Computed properties of YSc3Pd4 (P4/mmm)

The starting structure is a calculated one from the Alexandria database (agm005926531).

We optimised the atoms and lattice with plane-wave r2SCAN in our DFT code, keeping the symmetry. We then ran the hybrid HSE06 (our DFT code) on the result. For comparison we relaxed it with PBEsol (our DFT code) and the machine-learned potential SevenNet-0.

Computing times, on virtual CPUs of a shared AMD EPYC server
Method | k-points | One run
r2SCAN (our DFT code) | 8×8×5 | 46 s on 1 CPU
PBEsol (our DFT code) | 8×8×5 | 31 s on 1 CPU
MS-B86bl (VASP) | 8×8×5 | not given
r2SCAN+rVV10 (VASP) | 8×8×5 | not given
HSE06 (our DFT code) | 7×7×4 | 50 s on 4 CPUs
SevenNet-0 | n/a | under 1 s on 1 CPU
One run is the wall time to compute the 8-atom cell from scratch, at fixed geometry with those k-points, plus any analysis of its bands, orbitals and charges, which differs between methods.

The resistivity is only the part that phonons cause in a perfect, ordered crystal, by the Boltzmann equation with harmonic phonons and no thermal expansion. In tests, half of 74 compounds measured 1.1 to 2 times r2SCAN's value, or 1.2 to 2.1 times PBEsol's, in part from their defects. A quarter measured more, carbides often several times as much, and a few about a third less than was computed. The mean over directions is the inverse of the mean conductivity, and is near a polycrystal's value. HSE06 tends to make a metal's bands too wide and its moments too large, so a GGA is often nearer to measurement. The density of states is a broadened average over interpolated bands, and can be 20% or more from the value at the Fermi level itself.

Tetragonal, P4/mmm (No. 123), with a = 4.710 Å, c = 6.771 Å
Sc 1b (0, 0, 1/2), 1c (1/2, 1/2, 0), 1d (1/2, 1/2, 1/2)
Y 1a (0, 0, 0)
Pd 4i (0, 1/2, 0.264)

Formation energy (eV/atom): r2SCAN gives −0.907, PBEsol gives −0.868, SevenNet-0 gives −0.897
Volume per atom (Å³): r2SCAN gives 18.78, PBEsol gives 18.28, SevenNet-0 gives 19.24
Resistivity from phonons at 300 K (mean over directions), in μΩ cm: r2SCAN gives 13.9, PBEsol gives 14.8
Bulk modulus (GPa): PBEsol gives 116, SevenNet-0 gives 103
Density of states at E_F (states/eV per atom): r2SCAN gives 0.61, HSE06 gives 0.50, PBEsol gives 0.69

It has no band gap in r2SCAN. It has none in HSE06 either.

At 0 K, r2SCAN finds no imaginary vibration in a supercell of 144 atoms, though SevenNet-0 finds a vibration that is very soft or unstable.